Relaxed structures: HgCdSeTe

One point defect at a time was put into HgCdSeTe: Te-on-Se antisite; Hg vacancy. The perfect cell has 28 atoms. Its lattice was held, and the atoms relaxed.

A neutral Te-on-Se antisite in HgCdSeTe (R3m), 28-atom cell, relaxed in PBE (Quantum ESPRESSO):
{"group": "R3", "cell": {"a": 12.081, "c": 22.282}, "sites": [["Cd", "3a", 0, 0, 0.2115], ["Cd", "9b", 0.0481, 0.8104, 0.8871], ["Cd", "9b", 0.1442, 0.429, 0.2191], ["Hg", "3a", 0, 0, 0.7106], ["Hg", "9b", 0.0494, 0.8017, 0.3776], ["Hg", "9b", 0.1391, 0.4275, 0.7092], ["Se", "9b", 0.0446, 0.8099, 0.0067], ["Se", "9b", 0.1444, 0.4312, 0.339], ["Te", "3a", 0, 0, 0.3386], ["Te", "3a", 0, 0, 0.8395], ["Te", "9b", 0.0486, 0.8084, 0.5066], ["Te", "9b", 0.1402, 0.4253, 0.8379]]}

A neutral Hg vacancy in HgCdSeTe (R3m), 28-atom cell, relaxed in PBE (Quantum ESPRESSO):
{"group": "R3", "cell": {"a": 12.081, "c": 22.282}, "sites": [["Cd", "3a", 0, 0, 0.5064], ["Cd", "9b", 0.0433, 0.8183, 0.173], ["Cd", "9b", 0.1392, 0.4235, 0.5087], ["Hg", "9b", 0.0583, 0.8139, 0.6601], ["Hg", "9b", 0.1199, 0.4248, 0.992], ["Se", "3a", 0, 0, 0.6263], ["Se", "9b", 0.0386, 0.8029, 0.2927], ["Se", "9b", 0.1474, 0.4345, 0.6274], ["Te", "3a", 0, 0, 0.1128], ["Te", "9b", 0.048, 0.8106, 0.7919], ["Te", "9b", 0.145, 0.4261, 0.1239]]}
